Tb2Y4Ni2Ga (Immm)

The starting structure is that of Y6Co2Ga (Immm), with the Y on one of its sites replaced by Tb, and Co replaced by Ni.

VASP relaxed the atoms and the lattice in PBE, with PBE PAW potentials (Ni_pv, Ga_d, Y_sv, Tb_3), a 520 eV cutoff, Gaussian smearing of 0.1 eV and 4×4×4 k-points along the computed cell's own vectors. The spins are collinear and spin–orbit coupling is left out, so no moment has an orbital part. An atom's moment is the part within a sphere round it, so the atoms' moments needn't add up to the cell's.

Computing times, on virtual CPUs of a shared Intel Xeon server
Method | k-points | Work | Runs | Total CPU time
PBE (VASP) | 4×4×4 | 1 cell of 18 atoms, relaxed | 5 | 9.3 h
A total includes any relaxation, mostly from another method's geometry, and further runs for band edges, spin states, other properties or references, whose cells and meshes can differ.

The 4f electrons of Tb are frozen in the core, as in Tb³⁺, so no computed moment includes theirs. By Hund's rules the free ion has 9 μB, from spin and orbit together, and a crystal's field can lower that. The PBE formation energy is against the pure elements, each relaxed by the same method, and has no fitted corrections. In a test on known compounds, such values lay typically 0.05 eV per atom from measured enthalpies, and over 0.18 in one case of ten. It doesn't show whether the crystal is stable against other compounds.

Property | Method and value
Net spin moment of the 18-atom cell, without the 4f electrons of Tb | PBE gives 0.00 μB
Formation energy | PBE gives −0.364 eV/atom
Volume | PBE gives 24.79 Å³ per atom

In PBE the state given has no atom with a moment of 0.1 μB or more, and no gap or one of under 0.1 eV. Its spins started with sizes of 1.5 μB on Ni. The crystal was first relaxed from a start with parallel spins, and two other patterns of signs were then tried at that geometry. Both ended with much the same moments as the first. An order that wasn't tried may lie lower. The relaxation kept the symmetry of the atoms and their starting spins. Any distortions of under 0.02 Å were then averaged out.

The crystal is orthorhombic (Immm). Its 18-atom cell in JSON:
{"lattice_angstrom": [[-4.6462, 4.8139, 4.9875], [4.6462, -4.8139, 4.9875], [4.6462, 4.8139, -4.9875]], "species": ["Ni", "Ni", "Ni", "Ni", "Ga", "Ga", "Y", "Y", "Y", "Y", "Y", "Y", "Y", "Y", "Tb", "Tb", "Tb", "Tb"], "fractional": [[0.6547, 0.5, 0.1547], [0.3453, 0.5, 0.8453], [0.88, 0.88, 0.0], [0.12, 0.12, 0.0], [0.0, 0.5, 0.5], [0.5, 0.0, 0.5], [0.6731, 0.8663, 0.1932], [0.3269, 0.5201, 0.1932], [0.3269, 0.1337, 0.8068], [0.6731, 0.4799, 0.8068], [0.1799, 0.217, 0.3969], [0.8201, 0.217, 0.0372], [0.1799, 0.783, 0.9628], [0.8201, 0.783, 0.6031], [0.041, 0.7364, 0.3046], [0.959, 0.2636, 0.6954], [0.5682, 0.2636, 0.3046], [0.4318, 0.7364, 0.6954]]}

Spin moments in μB, without the 4f electrons of Tb, in the same order of atoms:
PBE: 0.00 0.00 0.00 0.00 0.00 0.00 0.00 0.00 0.00 0.00 0.00 0.00 0.00 0.00 0.00 0.00 0.00 0.00